Relaxed structures: Co4Al3Si

Hydrostatic pressure was applied to Co4Al3Si. The atoms and the lattice relaxed at each pressure.

Co4Al3Si (P4/mmm), spin-polarized, relaxed in optPBE-vdW (VASP):
{"group": "P4/mmm", "cell": {"a": 2.83, "c": 11.445}, "sites": [["Al", "1c", 0.5, 0.5, 0], ["Al", "2h", 0.5, 0.5, 0.2517], ["Co", "2g", 0, 0, 0.1274], ["Co", "2g", 0, 0, 0.3853], ["Si", "1d", 0.5, 0.5, 0.5]]}

Co4Al3Si (P4/mmm), spin-polarized, relaxed in LDA (our DFT code):
{"group": "P4/mmm", "cell": {"a": 2.769, "c": 11.172}, "sites": [["Al", "1c", 0.5, 0.5, 0], ["Al", "2h", 0.5, 0.5, 0.252], ["Co", "2g", 0, 0, 0.1275], ["Co", "2g", 0, 0, 0.3853], ["Si", "1d", 0.5, 0.5, 0.5]]}

Co4Al3Si (P4/mmm), at 2.5 GPa, spin-polarized, relaxed in PBEsol (VASP):
{"group": "P4/mmm", "cell": {"a": 2.784, "c": 11.256}, "sites": [["Al", "1c", 0.5, 0.5, 0], ["Al", "2h", 0.5, 0.5, 0.252], ["Co", "2g", 0, 0, 0.1274], ["Co", "2g", 0, 0, 0.3852], ["Si", "1d", 0.5, 0.5, 0.5]]}

Co4Al3Si (P4/mmm), at 2.5 GPa, spin-polarized, relaxed in LDA (our DFT code):
{"group": "P4/mmm", "cell": {"a": 2.762, "c": 11.105}, "sites": [["Al", "1c", 0.5, 0.5, 0], ["Al", "2h", 0.5, 0.5, 0.252], ["Co", "2g", 0, 0, 0.1275], ["Co", "2g", 0, 0, 0.385], ["Si", "1d", 0.5, 0.5, 0.5]]}

Co4Al3Si (P4/mmm), at 2.5 GPa, spin-polarized, relaxed in r2SCAN (our DFT code):
{"group": "P4/mmm", "cell": {"a": 2.786, "c": 11.291}, "sites": [["Al", "1c", 0.5, 0.5, 0], ["Al", "2h", 0.5, 0.5, 0.2523], ["Co", "2g", 0, 0, 0.127], ["Co", "2g", 0, 0, 0.3849], ["Si", "1d", 0.5, 0.5, 0.5]]}

Co4Al3Si (P4/mmm), at 2.5 GPa, spin-polarized, relaxed in HSE06 (our DFT code):
{"group": "P4/mmm", "cell": {"a": 2.783, "c": 11.29}, "sites": [["Al", "1c", 0.5, 0.5, 0], ["Al", "2h", 0.5, 0.5, 0.253], ["Co", "2g", 0, 0, 0.1267], ["Co", "2g", 0, 0, 0.3841], ["Si", "1d", 0.5, 0.5, 0.5]]}

Co4Al3Si (P4/mmm), at 5 GPa, spin-polarized, relaxed in PBEsol (VASP):
{"group": "P4/mmm", "cell": {"a": 2.774, "c": 11.207}, "sites": [["Al", "1c", 0.5, 0.5, 0], ["Al", "2h", 0.5, 0.5, 0.252], ["Co", "2g", 0, 0, 0.1273], ["Co", "2g", 0, 0, 0.385], ["Si", "1d", 0.5, 0.5, 0.5]]}

Co4Al3Si (P4/mmm), at 5 GPa, spin-polarized, relaxed in LDA (our DFT code) (doubtful):
{"group": "P4/mmm", "cell": {"a": 2.761, "c": 10.988}, "sites": [["Al", "1c", 0.5, 0.5, 0], ["Al", "2h", 0.5, 0.5, 0.2522], ["Co", "2g", 0, 0, 0.1274], ["Co", "2g", 0, 0, 0.3846], ["Si", "1d", 0.5, 0.5, 0.5]]}

Co4Al3Si (P4/mmm), at 5 GPa, spin-polarized, relaxed in r2SCAN (our DFT code):
{"group": "P4/mmm", "cell": {"a": 2.776, "c": 11.243}, "sites": [["Al", "1c", 0.5, 0.5, 0], ["Al", "2h", 0.5, 0.5, 0.2523], ["Co", "2g", 0, 0, 0.1269], ["Co", "2g", 0, 0, 0.3846], ["Si", "1d", 0.5, 0.5, 0.5]]}

Co4Al3Si (P4/mmm), at 5 GPa, spin-polarized, relaxed in HSE06 (our DFT code):
{"group": "P4/mmm", "cell": {"a": 2.775, "c": 11.202}, "sites": [["Al", "1c", 0.5, 0.5, 0], ["Al", "2h", 0.5, 0.5, 0.2528], ["Co", "2g", 0, 0, 0.1261], ["Co", "2g", 0, 0, 0.3833], ["Si", "1d", 0.5, 0.5, 0.5]]}

Co4Al3Si (P4/mmm), at 10 GPa, spin-polarized, relaxed in PBEsol (VASP):
{"group": "P4/mmm", "cell": {"a": 2.756, "c": 11.113}, "sites": [["Al", "1c", 0.5, 0.5, 0], ["Al", "2h", 0.5, 0.5, 0.2519], ["Co", "2g", 0, 0, 0.1272], ["Co", "2g", 0, 0, 0.3845], ["Si", "1d", 0.5, 0.5, 0.5]]}

Co4Al3Si (P4/mmm), at 10 GPa, spin-polarized, relaxed in optPBE-vdW (VASP):
{"group": "P4/mmm", "cell": {"a": 2.787, "c": 11.231}, "sites": [["Al", "1c", 0.5, 0.5, 0], ["Al", "2h", 0.5, 0.5, 0.2516], ["Co", "2g", 0, 0, 0.1271], ["Co", "2g", 0, 0, 0.3842], ["Si", "1d", 0.5, 0.5, 0.5]]}

Co4Al3Si (P4/mmm), at 10 GPa, spin-polarized, relaxed in LDA (our DFT code) (doubtful):
{"group": "P4/mmm", "cell": {"a": 2.744, "c": 10.898}, "sites": [["Al", "1c", 0.5, 0.5, 0], ["Al", "2h", 0.5, 0.5, 0.2522], ["Co", "2g", 0, 0, 0.1273], ["Co", "2g", 0, 0, 0.3842], ["Si", "1d", 0.5, 0.5, 0.5]]}

Co4Al3Si (P4/mmm), at 10 GPa, spin-polarized, relaxed in r2SCAN (our DFT code):
{"group": "P4/mmm", "cell": {"a": 2.757, "c": 11.154}, "sites": [["Al", "1c", 0.5, 0.5, 0], ["Al", "2h", 0.5, 0.5, 0.2522], ["Co", "2g", 0, 0, 0.1268], ["Co", "2g", 0, 0, 0.3842], ["Si", "1d", 0.5, 0.5, 0.5]]}
